Crystal record: CsNaLiLaI6 (R3)

CsNaLiLaI6 was built from KNa2LaI6 (R3) by replacing K by Cs, then replacing 50% of the Na by Li in an ordered pattern.

How was it computed?
Structure relaxed by r2SCAN in our DFT code. Also run on that structure: the hybrid HSE06 (our DFT code). Relaxed separately: PBEsol (our DFT code).

Computing times, on virtual CPUs of a shared AMD EPYC server
Method | k-points | One run
r2SCAN (our DFT code) | 4×4×4 | 80 s on 1 CPU
PBEsol (our DFT code) | 4×4×4 | 45 s on 1 CPU
TASK (GPAW) | 4×4×4 | not given
rSCAN (GPAW) | 4×4×4 | not given
LC-ωPBE (VASP) | 2×2×2 | not given
HSE06 (our DFT code) | 2×2×2 | 47 s on 1 CPU
One run is the wall time to compute the 10-atom cell from scratch, at fixed geometry with those k-points, plus any analysis of its bands, orbitals and charges, which differs between methods.

Spin-orbit coupling is left out of the properties listed below, though the crystal holds I. The formation energy's elemental references include the I2 molecule.

Where are the atoms?
data_CsNaLiLaI6
_symmetry_space_group_name_H-M 'R3'
_symmetry_Int_Tables_number 146
_cell_length_a 8.182
_cell_length_b 8.182
_cell_length_c 22.602
_cell_angle_alpha 90
_cell_angle_beta 90
_cell_angle_gamma 120
loop_
_atom_site_label
_atom_site_fract_x
_atom_site_fract_y
_atom_site_fract_z
Li1 0 0 0.1937
Na1 0 0 0.705
Cs1 0 0 0.9787
I1 0.3223 0.0064 0.1122
I2 0.2243 0.3333 0.2718
La1 0 0 0.5122

What does the calculation predict?
Band gap (eV): r2SCAN gives 3.40, HSE06 gives 4.39, PBEsol gives 3.00
Formation energy (eV/atom): r2SCAN gives −1.756, PBEsol gives −1.575
Volume per atom (Å³): r2SCAN gives 43.68, PBEsol gives 41.33
Mean static permittivity: r2SCAN gives 8.7, PBEsol gives 8.3

In r2SCAN the gap is nearly direct; the valence edge is mainly I p; the conduction edge is mainly La f. LC-ωPBE typically makes a semiconductor's gap 4.5 eV too wide. The hybrid LC-ωPBE in the program VASP disagrees on the band gap, giving 9.45 eV.

What is known of its stability?
At 0 K, r2SCAN finds no imaginary vibration at the zone centre, though the machine-learned potential PET-OMAD-S finds it unstable, with imaginary vibration at the zone centre (down to 66i cm⁻¹).